Relaxed structures: BeZnS2

One point defect at a time was put into BeZnS2: Be vacancy; Zn vacancy; Cu interstitial. The perfect cell has 32 atoms. Its lattice was held, and the atoms relaxed.

BeZnS2 (Pna21), relaxed in r2SCAN:
{"group": "Pna2_1", "cell": {"a": 6.238, "b": 7.253, "c": 5.949}, "sites": [["Be", "4a", 0.077, 0.6255, 0.0015], ["S", "4a", 0.0669, 0.6095, 0.6448], ["S", "4a", 0.0988, 0.1404, 0.6093], ["Zn", "4a", 0.0876, 0.1239, 0.0001]]}

BeZnS2 (Pna21), relaxed in PBEsol:
{"group": "Pna2_1", "cell": {"a": 6.196, "b": 7.204, "c": 5.912}, "sites": [["Be", "4a", 0.0772, 0.8743, 0.0015], ["S", "4a", 0.0667, 0.8907, 0.6451], ["S", "4a", 0.0989, 0.3594, 0.6092], ["Zn", "4a", 0.0876, 0.3761, 0.9999]]}

BeZnS2 (Pna21), relaxed in r2SCAN+D3(BJ):
{"group": "Pna2_1", "cell": {"a": 6.203, "b": 7.215, "c": 5.92}, "sites": [["Be", "4a", 0.0771, 0.6256, 0.0015], ["S", "4a", 0.0667, 0.6094, 0.645], ["S", "4a", 0.0989, 0.1405, 0.6093], ["Zn", "4a", 0.0875, 0.1239, 0]]}

A neutral Be vacancy in BeZnS2 (Pna21), 32-atom cell, spin-polarized, relaxed in r2SCAN:
31
Lattice="-6.2375 0 -5.9494 6.2375 0 -5.9494 0 -7.253 -5.9494" pbc="T T T"
Be -0.486 -4.552 -14.868
S 0.617 -6.249 -14.223
Zn 0.545 -6.392 -11.901
Zn -2.577 -4.509 -11.898
Zn 3.697 -4.512 -11.895
Be 0.488 -2.716 -11.898
S 2.503 -2.61 -11.252
S -0.602 -1.008 -11.248
S -0.408 -4.432 -11.051
S 2.704 -6.452 -11.04
S -3.54 -6.448 -11.037
Be -3.594 -6.346 -8.909
Be 2.64 -6.342 -8.915
Be -0.476 -4.526 -8.919
Zn -3.66 -2.728 -8.942
Zn 2.534 -2.732 -8.913
Zn -0.536 -0.932 -8.912
S 0.614 -6.24 -8.273
S -2.505 -4.649 -8.27
S 3.731 -4.644 -8.271
S -5.816 -2.835 -8.065
S 0.407 -2.846 -8.099
S -2.704 -0.792 -8.067
S 3.535 -0.803 -8.062
Be -2.654 -0.912 -5.95
Zn 0.53 -6.304 -5.947
Be 3.601 -0.909 -5.941
S 2.583 -2.606 -5.281
S -0.674 -0.968 -5.273
S -0.43 -4.43 -5.054
Zn -0.551 -0.908 -2.983

A neutral Be vacancy in BeZnS2 (Pna21), 32-atom cell, spin-polarized, relaxed in PBEsol (doubtful):
31
Lattice="-6.1964 0 -5.912 6.1964 0 -5.912 0 -7.2038 -5.912" pbc="T T T"
Be -0.483 -4.521 -14.789
S 0.61 -6.21 -14.131
Zn 0.527 -6.362 -11.819
Zn -2.569 -4.456 -11.814
Zn 3.692 -4.483 -11.81
Be 0.488 -2.699 -11.83
S 2.49 -2.59 -11.179
S -0.603 -1.003 -11.179
S -3.518 -6.398 -10.965
S 2.686 -6.41 -10.969
S -0.409 -4.402 -10.985
Be -3.571 -6.302 -8.852
Be 2.623 -6.296 -8.858
Be -0.469 -4.484 -8.87
Zn -3.626 -2.706 -8.903
Zn 2.499 -2.712 -8.855
Zn -0.524 -0.944 -8.858
S 0.609 -6.194 -8.218
S -2.485 -4.615 -8.213
S 3.706 -4.608 -8.218
S -5.774 -2.814 -8.017
S 0.401 -2.833 -8.003
S -2.681 -0.785 -8.012
S 3.513 -0.8 -8.01
Zn 0.52 -6.258 -5.9
Be -2.614 -0.897 -5.904
Be 3.57 -0.92 -5.898
S 2.501 -2.587 -5.261
S -0.64 -1.017 -5.26
S -0.397 -4.359 -5.033
Zn -0.549 -0.897 -2.99

A neutral Be vacancy in BeZnS2 (Pna21), 32-atom cell, spin-polarized, relaxed in r2SCAN+D3(BJ):
31
Lattice="-6.2026 0 -5.9199 6.2026 0 -5.9199 0 -7.215 -5.9199" pbc="T T T"
Be -0.483 -4.526 -14.798
S 0.613 -6.215 -14.154
Zn 0.539 -6.36 -11.843
Zn -2.566 -4.481 -11.839
Zn 3.681 -4.486 -11.836
Be 0.485 -2.702 -11.838
S 2.488 -2.597 -11.193
S -0.601 -1.003 -11.19
S -3.516 -6.418 -10.982
S 2.691 -6.416 -10.986
S -0.407 -4.409 -10.994
Be -3.573 -6.313 -8.866
Be 2.625 -6.308 -8.872
Be -0.472 -4.498 -8.872
Zn -3.642 -2.714 -8.903
Zn 2.515 -2.718 -8.866
Zn -0.529 -0.932 -8.865
S 0.611 -6.206 -8.233
S -2.491 -4.623 -8.23
S 3.711 -4.619 -8.232
S -5.784 -2.82 -8.021
S 0.404 -2.832 -8.035
S -2.69 -0.789 -8.027
S 3.516 -0.798 -8.022
Zn 0.526 -6.271 -5.916
Be -2.633 -0.911 -5.921
Be 3.577 -0.907 -5.912
S 2.545 -2.592 -5.262
S -0.657 -0.984 -5.255
S -0.416 -4.389 -5.034
Zn -0.546 -0.904 -2.974

A neutral Zn vacancy in BeZnS2 (Pna21), 32-atom cell, spin-polarized, relaxed in r2SCAN:
31
Lattice="-6.2375 0 -5.9494 6.2375 0 -5.9494 0 -7.253 -5.9494" pbc="T T T"
Be -0.473 -4.529 -14.889
S 0.612 -6.234 -14.22
Zn 0.552 -6.358 -11.898
Zn -2.621 -4.558 -11.898
Zn 3.725 -4.556 -11.899
Be 0.493 -2.711 -11.906
S 2.514 -2.637 -11.251
S -0.621 -1.077 -11.245
S -3.56 -6.459 -11.028
S 2.707 -6.463 -11.04
S -0.442 -4.425 -11.032
Zn -0.547 -0.883 -8.96
Be -3.601 -6.348 -8.934
Be 2.607 -6.336 -8.901
Be -0.476 -4.549 -8.892
Zn -3.658 -2.721 -8.922
Zn 2.574 -2.729 -8.924
S 0.618 -6.213 -8.268
S -2.508 -4.644 -8.275
S 3.74 -4.642 -8.278
S -5.816 -2.827 -8.072
S 0.414 -2.815 -8.067
S -2.699 -0.788 -8.064
S 3.535 -0.797 -8.067
Be 0.483 -2.727 -5.947
Be -2.683 -0.901 -5.94
Be 3.625 -0.908 -5.947
S 2.509 -2.604 -5.299
S -0.638 -1.01 -5.272
S -0.391 -4.395 -5.084
Zn -0.523 -0.853 -2.93

A neutral Zn vacancy in BeZnS2 (Pna21), 32-atom cell, spin-polarized, relaxed in PBEsol:
31
Lattice="-6.1964 0 -5.912 6.1964 0 -5.912 0 -7.2038 -5.912" pbc="T T T"
Be -0.472 -4.499 -14.809
S 0.608 -6.191 -14.129
Zn 0.545 -6.315 -11.823
Zn -2.606 -4.541 -11.816
Zn 3.712 -4.524 -11.818
Be 0.482 -2.69 -11.826
S 2.498 -2.62 -11.182
S -0.597 -1.037 -11.192
S -3.574 -6.419 -10.966
S 2.687 -6.42 -10.967
S -0.439 -4.396 -10.962
Be -3.579 -6.304 -8.888
Zn -3.634 -2.702 -8.867
Zn 2.557 -2.712 -8.868
Zn -0.544 -0.878 -8.921
Be 2.582 -6.292 -8.842
Be -0.47 -4.524 -8.838
S 0.616 -6.167 -8.18
S -2.491 -4.614 -8.223
S 3.716 -4.612 -8.225
S -5.782 -2.808 -8.022
S 0.408 -2.795 -8.016
S -2.678 -0.781 -8.011
S 3.511 -0.789 -8.016
Be 0.474 -2.71 -5.904
Be -2.665 -0.886 -5.896
Be 3.613 -0.902 -5.906
S 2.494 -2.586 -5.268
S -0.635 -1.004 -5.237
S -0.367 -4.395 -5.065
Zn -0.514 -0.836 -2.911

A neutral Zn vacancy in BeZnS2 (Pna21), 32-atom cell, spin-polarized, relaxed in r2SCAN+D3(BJ):
31
Lattice="-6.2026 0 -5.9199 6.2026 0 -5.9199 0 -7.215 -5.9199" pbc="T T T"
Be -0.469 -4.508 -14.821
S 0.608 -6.201 -14.145
Zn 0.545 -6.325 -11.835
Zn -2.61 -4.537 -11.839
Zn 3.711 -4.537 -11.84
Be 0.489 -2.696 -11.848
S 2.502 -2.628 -11.197
S -0.601 -1.048 -11.2
S -3.567 -6.427 -10.98
S 2.69 -6.429 -10.98
S -0.442 -4.401 -10.975
Be -3.586 -6.314 -8.895
Be 2.588 -6.302 -8.852
Zn -3.637 -2.707 -8.88
Zn 2.56 -2.716 -8.881
Zn -0.542 -0.875 -8.924
Be -0.472 -4.528 -8.846
S 0.615 -6.178 -8.198
S -2.495 -4.622 -8.236
S 3.721 -4.619 -8.238
S -5.785 -2.814 -8.033
S 0.41 -2.798 -8.027
S -2.682 -0.783 -8.023
S 3.513 -0.79 -8.028
Be 0.48 -2.714 -5.917
Be -2.672 -0.895 -5.91
Be 3.612 -0.897 -5.918
S 2.498 -2.586 -5.275
S -0.638 -1.006 -5.243
S -0.372 -4.394 -5.068
Zn -0.516 -0.842 -2.912

A neutral Cu interstitial in BeZnS2 (Pna21), 32-atom cell, relaxed in r2SCAN:
33
Lattice="-6.2375 0 -5.9494 6.2375 0 -5.9494 0 -7.253 -5.9494" pbc="T T T"
Be -0.42 -4.523 -14.848
S 0.607 -6.247 -14.174
Zn 0.524 -6.371 -11.863
Zn -2.509 -4.515 -11.948
Zn 3.599 -4.537 -11.887
Be 0.459 -2.7 -11.846
S 2.484 -2.614 -11.223
S -0.624 -0.999 -11.214
S -3.493 -6.533 -11.07
S 2.682 -6.463 -11.02
S -0.417 -4.42 -11.003
Cu -4.503 -4.574 -10.344
Be 2.648 -6.354 -8.904
Be -3.614 -6.294 -8.916
Be -0.474 -4.534 -8.881
Zn -3.71 -2.758 -8.897
Zn 2.593 -2.714 -8.897
Zn -0.55 -0.896 -8.895
S 0.628 -6.236 -8.277
S 3.749 -4.651 -8.289
S -2.469 -4.645 -8.22
S 0.429 -2.829 -8.062
S -2.711 -0.83 -8.078
S 3.538 -0.76 -8.073
S -5.866 -2.793 -7.99
Zn 0.535 -6.396 -5.982
Be 0.48 -2.686 -5.964
Be -2.618 -1 -5.985
Be 3.632 -0.838 -5.977
S 2.525 -2.529 -5.363
S -0.628 -1.044 -5.285
S -0.454 -4.414 -5.091
Zn -0.558 -0.889 -2.967

A neutral Cu interstitial in BeZnS2 (Pna21), 32-atom cell, relaxed in PBEsol:
33
Lattice="-6.1964 0 -5.912 6.1964 0 -5.912 0 -7.2038 -5.912" pbc="T T T"
Be -0.411 -4.494 -14.764
S 0.609 -6.203 -14.086
Zn -2.494 -4.49 -11.871
Zn 0.516 -6.333 -11.788
Zn 3.552 -4.506 -11.827
Be 0.457 -2.682 -11.772
S 2.462 -2.591 -11.15
S -0.618 -0.996 -11.142
S -3.465 -6.493 -10.997
S 2.662 -6.424 -10.946
S -0.411 -4.39 -10.932
Cu -4.493 -4.539 -10.287
Be -3.591 -6.256 -8.867
Be 2.631 -6.302 -8.845
Be -0.473 -4.504 -8.826
Zn -3.676 -2.716 -8.843
Zn 2.578 -2.697 -8.838
Zn -0.538 -0.891 -8.837
S 0.624 -6.19 -8.225
S -2.465 -4.609 -8.187
S 3.734 -4.617 -8.239
S 0.427 -2.814 -8.005
S -2.687 -0.811 -8.021
S 3.514 -0.754 -8.018
S -5.816 -2.778 -7.944
Zn 0.534 -6.349 -5.941
Be 0.479 -2.682 -5.917
Be -2.595 -0.998 -5.946
Be 3.615 -0.829 -5.937
S 2.511 -2.512 -5.32
S -0.624 -1.045 -5.247
S -0.472 -4.388 -5.065
Zn -0.551 -0.884 -2.946

A neutral Cu interstitial in BeZnS2 (Pna21), 32-atom cell, relaxed in r2SCAN+D3(BJ):
33
Lattice="-6.2026 0 -5.9199 6.2026 0 -5.9199 0 -7.215 -5.9199" pbc="T T T"
Be -0.418 -4.5 -14.777
S 0.606 -6.214 -14.104
Zn -2.495 -4.492 -11.89
Zn 0.518 -6.339 -11.804
Zn 3.57 -4.513 -11.832
Be 0.456 -2.686 -11.787
S 2.468 -2.598 -11.167
S -0.62 -0.995 -11.157
S -3.471 -6.5 -11.014
S 2.667 -6.431 -10.964
S -0.413 -4.396 -10.946
Cu -4.482 -4.55 -10.292
Be -3.592 -6.263 -8.872
Be 2.634 -6.318 -8.86
Zn -3.685 -2.737 -8.853
Zn 2.581 -2.7 -8.853
Zn -0.543 -0.891 -8.85
Be -0.472 -4.511 -8.837
S 0.626 -6.202 -8.237
S -2.456 -4.62 -8.183
S 3.731 -4.627 -8.25
S -5.831 -2.78 -7.95
S 0.426 -2.816 -8.02
S -2.695 -0.821 -8.036
S 3.518 -0.756 -8.032
Zn 0.531 -6.362 -5.952
Be -2.603 -0.995 -5.956
Be 0.477 -2.675 -5.933
Be 3.613 -0.833 -5.947
S 2.513 -2.514 -5.335
S -0.626 -1.041 -5.258
S -0.46 -4.391 -5.067
Zn -0.552 -0.885 -2.953
